Relaxed structures: AlBN2

Biaxial strain was applied to AlBN2 in the (110) plane. Positive strain is tensile. Indices refer to the conventional cell of the ordered crystal (P-4m2). On the cubic axes of the simpler crystal in which B and Al aren't told apart, (110) is of the type {100}. The atoms and the rest of the lattice relaxed, so that the only stress is the imposed one.

AlBN2 (P-4m2), relaxed in r2SCAN+D3(BJ) (GPAW):
{"group": "P-4m2", "cell": {"a": 2.794, "c": 4.108}, "sites": [["Al", "1a", 0, 0, 0], ["B", "1c", 0.5, 0.5, 0.5], ["N", "2g", 0, 0.5, 0.2893]]}

AlBN2 (P-4m2), -1% biaxial strain in the (110) plane, relaxed in PBEsol (VASP):
{"group": "C222", "cell": {"a": 3.914, "b": 3.99, "c": 4.085}, "sites": [["Al", "2a", 0, 0, 0], ["B", "2c", 0, 0.5, 0.5], ["N", "4k", 0.25, 0.25, 0.7091]]}

AlBN2 (P-4m2), -1% biaxial strain in the (110) plane, relaxed in PBE (Quantum ESPRESSO):
{"group": "C222", "cell": {"a": 3.939, "b": 4.013, "c": 4.105}, "sites": [["Al", "2a", 0, 0, 0], ["B", "2c", 0, 0.5, 0.5], ["N", "4k", 0.25, 0.25, 0.7095]]}

AlBN2 (P-4m2), -1% biaxial strain in the (110) plane, relaxed in r2SCAN+D3(BJ) (GPAW):
{"group": "C222", "cell": {"a": 3.91, "b": 3.987, "c": 4.066}, "sites": [["Al", "2a", 0, 0, 0], ["B", "2c", 0, 0.5, 0.5], ["N", "4k", 0.25, 0.25, 0.7106]]}

AlBN2 (P-4m2), +1% biaxial strain in the (110) plane, relaxed in PBEsol (VASP):
{"group": "C222", "cell": {"a": 3.916, "b": 3.993, "c": 4.167}, "sites": [["Al", "2a", 0, 0, 0], ["B", "2c", 0, 0.5, 0.5], ["N", "4k", 0.25, 0.25, 0.2908]]}

AlBN2 (P-4m2), +1% biaxial strain in the (110) plane, relaxed in PBE (Quantum ESPRESSO):
{"group": "C222", "cell": {"a": 3.943, "b": 4.018, "c": 4.188}, "sites": [["Al", "2a", 0, 0, 0], ["B", "2c", 0, 0.5, 0.5], ["N", "4k", 0.25, 0.25, 0.2904]]}

AlBN2 (P-4m2), +1% biaxial strain in the (110) plane, relaxed in r2SCAN+D3(BJ) (GPAW):
{"group": "C222", "cell": {"a": 3.916, "b": 3.989, "c": 4.149}, "sites": [["Al", "2a", 0, 0, 0], ["B", "2c", 0, 0.5, 0.5], ["N", "4k", 0.25, 0.25, 0.2891]]}

AlBN2 (P-4m2), +2% biaxial strain in the (110) plane, relaxed in PBEsol (VASP):
{"group": "C222", "cell": {"a": 3.877, "b": 4.033, "c": 4.208}, "sites": [["Al", "2a", 0, 0, 0], ["B", "2c", 0, 0.5, 0.5], ["N", "4k", 0.25, 0.25, 0.2907]]}

AlBN2 (P-4m2), +2% biaxial strain in the (110) plane, relaxed in PBE (Quantum ESPRESSO):
{"group": "C222", "cell": {"a": 3.906, "b": 4.058, "c": 4.23}, "sites": [["Al", "2a", 0, 0, 0], ["B", "2c", 0, 0.5, 0.5], ["N", "4k", 0.25, 0.25, 0.2903]]}

AlBN2 (P-4m2), +2% biaxial strain in the (110) plane, relaxed in r2SCAN+D3(BJ) (GPAW):
{"group": "C222", "cell": {"a": 3.879, "b": 4.029, "c": 4.19}, "sites": [["Al", "2a", 0, 0, 0], ["B", "2c", 0, 0.5, 0.5], ["N", "4k", 0.25, 0.25, 0.289]]}

AlBN2 (P-4m2), +2% biaxial strain in the (110) plane, other dimensions held, relaxed in PBEsol (VASP):
{"group": "C222", "cell": {"a": 3.954, "b": 4.033, "c": 4.208}, "sites": [["Al", "2a", 0, 0, 0], ["B", "2c", 0, 0.5, 0.5], ["N", "4k", 0.25, 0.25, 0.2903]]}

AlBN2 (P-4m2), +2% biaxial strain in the (110) plane, other dimensions held, relaxed in PBE (Quantum ESPRESSO):
{"group": "C222", "cell": {"a": 3.978, "b": 4.058, "c": 4.23}, "sites": [["Al", "2a", 0, 0, 0], ["B", "2c", 0, 0.5, 0.5], ["N", "4k", 0.25, 0.25, 0.2899]]}

AlBN2 (P-4m2), +2% biaxial strain in the (110) plane, other dimensions held, relaxed in r2SCAN+D3(BJ) (GPAW):
{"group": "C222", "cell": {"a": 3.95, "b": 4.029, "c": 4.19}, "sites": [["Al", "2a", 0, 0, 0], ["B", "2c", 0, 0.5, 0.5], ["N", "4k", 0.25, 0.25, 0.2886]]}
